Relaxed structures: Zr3VN4

In Zr3VN4, one V atom in 4 was replaced by Ti, Co or Bi. All runs used one cell of 32 atoms, in which the atoms and the lattice relaxed.

Zr3VN4 (R-3m), relaxed in PBEsol:
{"group": "R-3m", "cell": {"a": 3.157, "c": 30.441}, "sites": [["N", "6c", 0, 0, 0.1303], ["N", "6c", 0, 0, 0.3778], ["V", "3b", 0, 0, 0.5], ["Zr", "3a", 0, 0, 0], ["Zr", "6c", 0, 0, 0.2452]]}

Zr3VN4 (R-3m), relaxed in r2SCAN (doubtful: a missing or small moment may come from starting with too little spin, or none):
{"group": "R-3m", "cell": {"a": 3.185, "c": 30.624}, "sites": [["N", "6c", 0, 0, 0.1297], ["N", "6c", 0, 0, 0.3779], ["V", "3b", 0, 0, 0.5], ["Zr", "3a", 0, 0, 0], ["Zr", "6c", 0, 0, 0.245]]}

Ti substituting for V in Zr3VN4 (R-3m), 1 in 4, spin-polarized, relaxed in PBEsol:
{"group": "R-3m", "cell": {"a": 6.318, "c": 30.584}, "sites": [["N", "6c", 0, 0, 0.1304], ["N", "6c", 0, 0, 0.3775], ["N", "18h", 0.0009, 0.5004, 0.3775], ["N", "18h", 0.0013, 0.5007, 0.1298], ["Ti", "3b", 0, 0, 0.5], ["V", "9d", 0, 0.5, 0.5], ["Zr", "3a", 0, 0, 0], ["Zr", "6c", 0, 0, 0.2448], ["Zr", "9e", 0, 0.5, 0], ["Zr", "18h", 0.002, 0.501, 0.754]]}

Ti substituting for V in Zr3VN4 (R-3m), 1 in 4, spin-polarized, relaxed in r2SCAN (doubtful):
{"group": "R-3m", "cell": {"a": 6.421, "c": 30.742}, "sites": [["N", "6c", 0, 0, 0.1281], ["N", "6c", 0, 0, 0.3773], ["N", "18h", 0.0012, 0.5006, 0.3774], ["N", "18h", 0.002, 0.501, 0.1284], ["Ti", "3b", 0, 0, 0.5], ["V", "9d", 0, 0.5, 0.5], ["Zr", "3a", 0, 0, 0], ["Zr", "6c", 0, 0, 0.2449], ["Zr", "9e", 0, 0.5, 0], ["Zr", "18h", 0.0015, 0.5007, 0.7536]]}

Co substituting for V in Zr3VN4 (R-3m), 1 in 4, spin-polarized, relaxed in PBEsol:
{"group": "R-3m", "cell": {"a": 6.354, "c": 30.223}, "sites": [["Co", "3b", 0, 0, 0.5], ["N", "6c", 0, 0, 0.1304], ["N", "6c", 0, 0, 0.3781], ["N", "18h", 0.0027, 0.5014, 0.6221], ["N", "18h", 0.0065, 0.5033, 0.8705], ["V", "9d", 0, 0.5, 0.5], ["Zr", "3a", 0, 0, 0], ["Zr", "6c", 0, 0, 0.2466], ["Zr", "9e", 0, 0.5, 0], ["Zr", "18h", 0.0017, 0.5008, 0.2442]]}

Co substituting for V in Zr3VN4 (R-3m), 1 in 4, spin-polarized, relaxed in r2SCAN (doubtful):
{"group": "R-3m", "cell": {"a": 6.452, "c": 30.471}, "sites": [["Co", "3a", 0, 0, 0], ["N", "6c", 0, 0, 0.1223], ["N", "6c", 0, 0, 0.3714], ["N", "18h", 0.0025, 0.5012, 0.1225], ["N", "18h", 0.007, 0.5035, 0.3726], ["V", "9e", 0, 0.5, 0], ["Zr", "3b", 0, 0, 0.5], ["Zr", "6c", 0, 0, 0.2539], ["Zr", "9d", 0, 0.5, 0.5], ["Zr", "18h", 0.0024, 0.5012, 0.7445]]}

Bi substituting for V in Zr3VN4 (R-3m), 1 in 4, spin-polarized, relaxed in PBEsol:
{"group": "R-3m", "cell": {"a": 6.413, "c": 30.984}, "sites": [["Bi", "3a", 0, 0, 0], ["N", "6c", 0, 0, 0.123], ["N", "6c", 0, 0, 0.3704], ["N", "18h", 0.0002, 0.5001, 0.1239], ["N", "18h", 0.02, 0.51, 0.3738], ["V", "9e", 0, 0.5, 0], ["Zr", "3b", 0, 0, 0.5], ["Zr", "6c", 0, 0, 0.251], ["Zr", "9d", 0, 0.5, 0.5], ["Zr", "18h", 0.0078, 0.5039, 0.2517]]}

Bi substituting for V in Zr3VN4 (R-3m), 1 in 4, spin-polarized, relaxed in r2SCAN (doubtful):
{"group": "R-3m", "cell": {"a": 6.496, "c": 31.433}, "sites": [["Bi", "3b", 0, 0, 0.5], ["N", "6c", 0, 0, 0.1267], ["N", "6c", 0, 0, 0.3766], ["N", "18h", 0.0009, 0.5005, 0.376], ["N", "18h", 0.0144, 0.5072, 0.8764], ["V", "9d", 0, 0.5, 0.5], ["Zr", "3a", 0, 0, 0], ["Zr", "6c", 0, 0, 0.2486], ["Zr", "9e", 0, 0.5, 0], ["Zr", "18h", 0.007, 0.5035, 0.7507]]}
